Relaxed structures: Ga2AlBP4

In Ga2AlBP4, every B atom was replaced by As or In. Each began in the structure of Ga2AlBP4, and the atoms and the lattice relaxed within its symmetry.

Ga2AlBP4 (Amm2), relaxed in MS1 (VASP):
{"group": "Amm2", "cell": {"a": 3.697, "b": 7.437, "c": 10.561}, "sites": [["Al", "2a", 0, 0, 0.5017], ["B", "2a", 0, 0, 0.0039], ["Ga", "4e", 0.5, 0.249, 0.2489], ["P", "2b", 0.5, 0, 0.3753], ["P", "2b", 0.5, 0, 0.8936], ["P", "4d", 0, 0.2265, 0.1138]]}

Ga2AlBP4 (Amm2), relaxed in HSE06 (our DFT code):
{"group": "Amm2", "cell": {"a": 3.693, "b": 7.441, "c": 10.528}, "sites": [["Al", "2a", 0, 0, 0.5024], ["B", "2a", 0, 0, 0.0028], ["Ga", "4e", 0.5, 0.2495, 0.2495], ["P", "2b", 0.5, 0, 0.376], ["P", "2b", 0.5, 0, 0.8935], ["P", "4d", 0, 0.2257, 0.1131]]}

Ga2AlBP4 (Amm2), relaxed in r2SCANh (VASP):
{"group": "Amm2", "cell": {"a": 3.686, "b": 7.423, "c": 10.502}, "sites": [["Al", "2a", 0, 0, 0.5021], ["B", "2a", 0, 0, 0.0031], ["Ga", "4e", 0.5, 0.2494, 0.2495], ["P", "2b", 0.5, 0, 0.3758], ["P", "2b", 0.5, 0, 0.8928], ["P", "4d", 0, 0.2264, 0.1136]]}

Ga2AlBP4 (Amm2), relaxed in rev-vdW-DF2 (CP2K):
{"group": "Amm2", "cell": {"a": 3.723, "b": 7.473, "c": 10.583}, "sites": [["Al", "2a", 0, 0, 0.503], ["B", "2a", 0, 0, 0.0029], ["Ga", "4e", 0.5, 0.2477, 0.2488], ["P", "2b", 0.5, 0, 0.3778], ["P", "2b", 0.5, 0, 0.8929], ["P", "4d", 0, 0.2253, 0.1129]]}

Ga2AlAsP4 (Amm2), relaxed in PBEsol (our DFT code) (doubtful: two programs disagree under PBEsol):
{"group": "Amm2", "cell": {"a": 3.933, "b": 8.153, "c": 10.314}, "sites": [["Al", "2a", 0, 0, 0.4833], ["As", "2a", 0, 0, 0.0211], ["Ga", "4e", 0.5, 0.238, 0.7505], ["P", "2b", 0.5, 0, 0.3566], ["P", "2b", 0.5, 0, 0.8888], ["P", "4d", 0, 0.2208, 0.6246]]}

Ga2AlAsP4 (Amm2), relaxed in MS1 (VASP):
{"group": "Amm2", "cell": {"a": 3.909, "b": 8.237, "c": 10.59}, "sites": [["Al", "2a", 0, 0, 0.4913], ["As", "2a", 0, 0, 0.0158], ["Ga", "4e", 0.5, 0.2439, 0.7491], ["P", "2b", 0.5, 0, 0.3638], ["P", "2b", 0.5, 0, 0.8797], ["P", "4d", 0, 0.2234, 0.6256]]}

Ga2AlAsP4 (Amm2), relaxed in HSE06 (our DFT code):
{"group": "Amm2", "cell": {"a": 3.947, "b": 8.157, "c": 10.414}, "sites": [["Al", "2a", 0, 0, 0.4861], ["As", "2a", 0, 0, 0.017], ["Ga", "4e", 0.5, 0.24, 0.75], ["P", "2b", 0.5, 0, 0.3602], ["P", "2b", 0.5, 0, 0.8872], ["P", "4d", 0, 0.2224, 0.6247]]}

Ga2AlInP4 (Amm2), relaxed in r2SCAN (our DFT code):
{"group": "Amm2", "cell": {"a": 3.935, "b": 7.874, "c": 11.18}, "sites": [["Al", "2a", 0, 0, 0.4998], ["Ga", "4e", 0.5, 0.2499, 0.7499], ["In", "2a", 0, 0, 0.001], ["P", "2b", 0.5, 0, 0.3749], ["P", "2b", 0.5, 0, 0.8643], ["P", "4d", 0, 0.2392, 0.6302]]}

Ga2AlInP4 (Amm2), relaxed in r2SCANh (VASP):
{"group": "Amm2", "cell": {"a": 3.924, "b": 7.855, "c": 11.155}, "sites": [["Al", "2a", 0, 0, 0.4997], ["Ga", "4e", 0.5, 0.2499, 0.7499], ["In", "2a", 0, 0, 0.001], ["P", "2b", 0.5, 0, 0.3749], ["P", "2b", 0.5, 0, 0.8645], ["P", "4d", 0, 0.2393, 0.6301]]}
